Relaxed structures: In2Al2PSb3

In In2Al2PSb3, every Sb atom was replaced by As or Bi. Each began in the structure of In2Al2PSb3, and the atoms and the lattice relaxed within its symmetry.

In2Al2PSb3 (R3m), relaxed in r2SCAN (our DFT code):
{"group": "R3m", "cell": {"a": 4.375, "c": 43.142}, "sites": [["Al", "3a", 0, 0, 0.493], ["Al", "3a", 0, 0, 0.7568], ["In", "3a", 0, 0, 0.003], ["In", "3a", 0, 0, 0.2457], ["P", "3a", 0, 0, 0.4379], ["Sb", "3a", 0, 0, 0.1804], ["Sb", "3a", 0, 0, 0.6953], ["Sb", "3a", 0, 0, 0.938]]}

In2Al2PSb3 (R3m), relaxed in PBEsol (our DFT code):
{"group": "R3m", "cell": {"a": 4.356, "c": 42.931}, "sites": [["Al", "3a", 0, 0, 0.4929], ["Al", "3a", 0, 0, 0.7572], ["In", "3a", 0, 0, 0.003], ["In", "3a", 0, 0, 0.2456], ["P", "3a", 0, 0, 0.4375], ["Sb", "3a", 0, 0, 0.1803], ["Sb", "3a", 0, 0, 0.6954], ["Sb", "3a", 0, 0, 0.9381]]}

In2Al2PSb3 (R3m), relaxed in GAM (VASP):
{"group": "R3m", "cell": {"a": 4.461, "c": 43.97}, "sites": [["Al", "3a", 0, 0, 0.4921], ["Al", "3a", 0, 0, 0.7571], ["In", "3a", 0, 0, 0.0036], ["In", "3a", 0, 0, 0.2455], ["P", "3a", 0, 0, 0.4382], ["Sb", "3a", 0, 0, 0.1797], ["Sb", "3a", 0, 0, 0.6958], ["Sb", "3a", 0, 0, 0.938]]}

In2Al2PSb3 (R3m), relaxed in r2SCAN+D3(BJ) (our DFT code):
{"group": "R3m", "cell": {"a": 4.352, "c": 42.952}, "sites": [["Al", "3a", 0, 0, 0.2431], ["Al", "3a", 0, 0, 0.5071], ["In", "3a", 0, 0, 0.7544], ["In", "3a", 0, 0, 0.997], ["P", "3a", 0, 0, 0.5622], ["Sb", "3a", 0, 0, 0.0619], ["Sb", "3a", 0, 0, 0.3046], ["Sb", "3a", 0, 0, 0.8197]]}

In2Al2PSb3 (R3m), relaxed in vdW-DF-C09 (SIESTA):
{"group": "R3m", "cell": {"a": 4.386, "c": 43.262}, "sites": [["Al", "3a", 0, 0, 0.493], ["Al", "3a", 0, 0, 0.7572], ["In", "3a", 0, 0, 0.003], ["In", "3a", 0, 0, 0.2455], ["P", "3a", 0, 0, 0.4376], ["Sb", "3a", 0, 0, 0.1803], ["Sb", "3a", 0, 0, 0.6953], ["Sb", "3a", 0, 0, 0.938]]}

In2Al2PAs3 (R3m), relaxed in r2SCAN (our DFT code):
{"group": "R3m", "cell": {"a": 4.125, "c": 40.617}, "sites": [["Al", "3a", 0, 0, 0.4961], ["Al", "3a", 0, 0, 0.7539], ["As", "3a", 0, 0, 0.1816], ["As", "3a", 0, 0, 0.6937], ["As", "3a", 0, 0, 0.938], ["In", "3a", 0, 0, 0.0025], ["In", "3a", 0, 0, 0.2467], ["P", "3a", 0, 0, 0.4375]]}

In2Al2PAs3 (R3m), relaxed in GAM (VASP):
{"group": "R3m", "cell": {"a": 4.194, "c": 41.316}, "sites": [["Al", "3a", 0, 0, 0.495], ["Al", "3a", 0, 0, 0.7544], ["As", "3a", 0, 0, 0.181], ["As", "3a", 0, 0, 0.6944], ["As", "3a", 0, 0, 0.938], ["In", "3a", 0, 0, 0.0031], ["In", "3a", 0, 0, 0.2466], ["P", "3a", 0, 0, 0.4375]]}

In2Al2PAs3 (R3m), relaxed in r2SCAN+D3(BJ) (our DFT code):
{"group": "R3m", "cell": {"a": 4.105, "c": 40.44}, "sites": [["Al", "3a", 0, 0, 0.4961], ["Al", "3a", 0, 0, 0.754], ["As", "3a", 0, 0, 0.1816], ["As", "3a", 0, 0, 0.6938], ["As", "3a", 0, 0, 0.938], ["In", "3a", 0, 0, 0.0025], ["In", "3a", 0, 0, 0.2466], ["P", "3a", 0, 0, 0.4375]]}

In2Al2PAs3 (R3m), relaxed in vdW-DF-C09 (SIESTA):
{"group": "R3m", "cell": {"a": 4.147, "c": 40.813}, "sites": [["Al", "3a", 0, 0, 0.2459], ["Al", "3a", 0, 0, 0.5038], ["As", "3a", 0, 0, 0.0621], ["As", "3a", 0, 0, 0.3063], ["As", "3a", 0, 0, 0.8184], ["In", "3a", 0, 0, 0.7534], ["In", "3a", 0, 0, 0.9975], ["P", "3a", 0, 0, 0.5626]]}

In2Al2PBi3 (R3m), relaxed in PBEsol (our DFT code):
{"group": "R3m", "cell": {"a": 4.446, "c": 44.203}, "sites": [["Al", "3a", 0, 0, 0.4911], ["Al", "3a", 0, 0, 0.7592], ["Bi", "3a", 0, 0, 0.1793], ["Bi", "3a", 0, 0, 0.6968], ["Bi", "3a", 0, 0, 0.9384], ["In", "3a", 0, 0, 0.0034], ["In", "3a", 0, 0, 0.2444], ["P", "3a", 0, 0, 0.4374]]}

In2Al2PBi3 (R3m), relaxed in GAM (VASP):
{"group": "R3m", "cell": {"a": 4.604, "c": 45.828}, "sites": [["Al", "3a", 0, 0, 0.2407], ["Al", "3a", 0, 0, 0.5099], ["Bi", "3a", 0, 0, 0.0618], ["Bi", "3a", 0, 0, 0.3027], ["Bi", "3a", 0, 0, 0.8215], ["In", "3a", 0, 0, 0.756], ["In", "3a", 0, 0, 0.996], ["P", "3a", 0, 0, 0.5615]]}

In2Al2PBi3 (R3m), relaxed in r2SCAN+D3(BJ) (our DFT code):
{"group": "R3m", "cell": {"a": 4.444, "c": 44.114}, "sites": [["Al", "3a", 0, 0, 0.2416], ["Al", "3a", 0, 0, 0.5086], ["Bi", "3a", 0, 0, 0.0617], ["Bi", "3a", 0, 0, 0.3035], ["Bi", "3a", 0, 0, 0.8205], ["In", "3a", 0, 0, 0.7553], ["In", "3a", 0, 0, 0.9966], ["P", "3a", 0, 0, 0.5622]]}

In2Al2PBi3 (R3m), relaxed in vdW-DF-C09 (SIESTA):
{"group": "R3m", "cell": {"a": 4.476, "c": 44.517}, "sites": [["Al", "3a", 0, 0, 0.2409], ["Al", "3a", 0, 0, 0.5088], ["Bi", "3a", 0, 0, 0.0617], ["Bi", "3a", 0, 0, 0.3033], ["Bi", "3a", 0, 0, 0.8206], ["In", "3a", 0, 0, 0.7556], ["In", "3a", 0, 0, 0.9966], ["P", "3a", 0, 0, 0.5626]]}

In2Al2PAs3 (R3m), held on the lattice of In2Al2PSb3, relaxed in r2SCAN (our DFT code):
{"group": "R3m", "cell": {"a": 4.375, "c": 43.143}, "sites": [["Al", "3a", 0, 0, 0.2468], ["Al", "3a", 0, 0, 0.5044], ["As", "3a", 0, 0, 0.0622], ["As", "3a", 0, 0, 0.3067], ["As", "3a", 0, 0, 0.8182], ["In", "3a", 0, 0, 0.7526], ["In", "3a", 0, 0, 0.997], ["P", "3a", 0, 0, 0.5621]]}

In2Al2PAs3 (R3m), held on the lattice of In2Al2PSb3, relaxed in PBEsol (our DFT code):
{"group": "R3m", "cell": {"a": 4.356, "c": 42.931}, "sites": [["Al", "3a", 0, 0, 0.4957], ["Al", "3a", 0, 0, 0.7534], ["As", "3a", 0, 0, 0.1819], ["As", "3a", 0, 0, 0.6932], ["As", "3a", 0, 0, 0.9378], ["In", "3a", 0, 0, 0.0029], ["In", "3a", 0, 0, 0.2473], ["P", "3a", 0, 0, 0.4378]]}

In2Al2PAs3 (R3m), held on the lattice of In2Al2PSb3, relaxed in GAM (VASP):
{"group": "R3m", "cell": {"a": 4.46, "c": 43.979}, "sites": [["Al", "3a", 0, 0, 0.246], ["Al", "3a", 0, 0, 0.5059], ["As", "3a", 0, 0, 0.0622], ["As", "3a", 0, 0, 0.3056], ["As", "3a", 0, 0, 0.8194], ["In", "3a", 0, 0, 0.753], ["In", "3a", 0, 0, 0.9961], ["P", "3a", 0, 0, 0.5619]]}

In2Al2PAs3 (R3m), held on the lattice of In2Al2PSb3, relaxed in r2SCAN+D3(BJ) (our DFT code):
{"group": "R3m", "cell": {"a": 4.352, "c": 42.954}, "sites": [["Al", "3a", 0, 0, 0.4957], ["Al", "3a", 0, 0, 0.7533], ["As", "3a", 0, 0, 0.1818], ["As", "3a", 0, 0, 0.6933], ["As", "3a", 0, 0, 0.9378], ["In", "3a", 0, 0, 0.0029], ["In", "3a", 0, 0, 0.2473], ["P", "3a", 0, 0, 0.4378]]}

In2Al2PAs3 (R3m), held on the lattice of In2Al2PSb3, relaxed in vdW-DF-C09 (SIESTA):
{"group": "R3m", "cell": {"a": 4.386, "c": 43.263}, "sites": [["Al", "3a", 0, 0, 0.4958], ["Al", "3a", 0, 0, 0.7535], ["As", "3a", 0, 0, 0.1818], ["As", "3a", 0, 0, 0.6933], ["As", "3a", 0, 0, 0.9378], ["In", "3a", 0, 0, 0.0028], ["In", "3a", 0, 0, 0.2472], ["P", "3a", 0, 0, 0.4378]]}
